Relaxed structures: CaF2

In CaF2, every Ca atom was replaced by Mg, Zn, Sr or Ba. Each began in the structure of CaF2, and the atoms and the lattice relaxed within its symmetry.

ZnF2 (Fm-3m), unstable to distortion according to a learned potential, relaxed in PBE (VASP):
{"group": "Fm-3m", "cell": {"a": 5.082}, "sites": [["F", "8c", 0.25, 0.25, 0.25], ["Zn", "4a", 0, 0, 0]]}
